Relaxed structures: PdAu4Cu3Sn4

A uniaxial stress strained PdAu4Cu3Sn4 along [001]. Positive strain is tensile. Indices refer to the conventional cell of the ordered crystal (C2/m). On the tetragonal axes of the simpler crystal in which Cu and Pd aren't told apart, [001] is of the type <110>. The atoms and the rest of the lattice relaxed, so that the only stress is the imposed one.

PdAu4Cu3Sn4 (C2/m), -1.2% uniaxial strain along [001], relaxed in r2SCAN:
{"group": "C2/m", "cell": {"a": 5.828, "b": 13.072, "c": 5.752, "beta": 93.23}, "sites": [["Au", "8j", 0.2372, 0.1352, 0.2595], ["Cu", "2a", 0, 0, 0], ["Cu", "2c", 0, 0, 0.5], ["Cu", "2d", 0, 0.5, 0.5], ["Pd", "2b", 0, 0.5, 0], ["Sn", "8j", 0.2435, 0.3452, 0.2452]]}

PdAu4Cu3Sn4 (C2/m), -1.2% uniaxial strain along [001], relaxed in LDA:
{"group": "C2/m", "cell": {"a": 5.721, "b": 12.911, "c": 5.646, "beta": 93.21}, "sites": [["Au", "8j", 0.237, 0.134, 0.2596], ["Cu", "2a", 0, 0, 0], ["Cu", "2c", 0, 0, 0.5], ["Cu", "2d", 0, 0.5, 0.5], ["Pd", "2b", 0, 0.5, 0], ["Sn", "8j", 0.243, 0.3441, 0.245]]}

PdAu4Cu3Sn4 (C2/m), -2.4% uniaxial strain along [001], relaxed in r2SCAN:
{"group": "C2/m", "cell": {"a": 5.844, "b": 13.132, "c": 5.682, "beta": 93.16}, "sites": [["Au", "8j", 0.2372, 0.1354, 0.2593], ["Cu", "2a", 0, 0, 0], ["Cu", "2c", 0, 0, 0.5], ["Cu", "2d", 0, 0.5, 0.5], ["Pd", "2b", 0, 0.5, 0], ["Sn", "8j", 0.2434, 0.3447, 0.2446]]}

PdAu4Cu3Sn4 (C2/m), -2.4% uniaxial strain along [001], relaxed in LDA:
{"group": "C2/m", "cell": {"a": 5.731, "b": 12.981, "c": 5.578, "beta": 93.17}, "sites": [["Au", "8j", 0.2366, 0.1342, 0.2592], ["Cu", "2a", 0, 0, 0], ["Cu", "2c", 0, 0, 0.5], ["Cu", "2d", 0, 0.5, 0.5], ["Pd", "2b", 0, 0.5, 0], ["Sn", "8j", 0.2425, 0.3434, 0.2446]]}

PdAu4Cu3Sn4 (C2/m), -3.6% uniaxial strain along [001], relaxed in r2SCAN:
{"group": "C2/m", "cell": {"a": 5.858, "b": 13.2, "c": 5.613, "beta": 93.08}, "sites": [["Au", "8j", 0.2366, 0.1356, 0.2587], ["Cu", "2a", 0, 0, 0], ["Cu", "2c", 0, 0, 0.5], ["Cu", "2d", 0, 0.5, 0.5], ["Pd", "2b", 0, 0.5, 0], ["Sn", "8j", 0.2427, 0.3442, 0.2446]]}

PdAu4Cu3Sn4 (C2/m), -3.6% uniaxial strain along [001], relaxed in LDA:
{"group": "C2/m", "cell": {"a": 5.74, "b": 13.062, "c": 5.509, "beta": 93.08}, "sites": [["Au", "8j", 0.2361, 0.1343, 0.2588], ["Cu", "2a", 0, 0, 0], ["Cu", "2c", 0, 0, 0.5], ["Cu", "2d", 0, 0.5, 0.5], ["Pd", "2b", 0, 0.5, 0], ["Sn", "8j", 0.2417, 0.3427, 0.2444]]}

PdAu4Cu3Sn4 (C2/m), -3.6% uniaxial strain along [001], other dimensions held, relaxed in r2SCAN:
{"group": "C2/m", "cell": {"a": 5.806, "b": 13.018, "c": 5.613, "beta": 93.15}, "sites": [["Au", "8j", 0.2372, 0.1362, 0.259], ["Cu", "2a", 0, 0, 0], ["Cu", "2c", 0, 0, 0.5], ["Cu", "2d", 0, 0.5, 0.5], ["Pd", "2b", 0, 0.5, 0], ["Sn", "8j", 0.2436, 0.3449, 0.2447]]}

PdAu4Cu3Sn4 (C2/m), -3.6% uniaxial strain along [001], other dimensions held, relaxed in LDA:
{"group": "C2/m", "cell": {"a": 5.701, "b": 12.855, "c": 5.509, "beta": 93.13}, "sites": [["Au", "8j", 0.2367, 0.1351, 0.259], ["Cu", "2a", 0, 0, 0], ["Cu", "2c", 0, 0, 0.5], ["Cu", "2d", 0, 0.5, 0.5], ["Pd", "2b", 0, 0.5, 0], ["Sn", "8j", 0.2428, 0.3438, 0.2446]]}
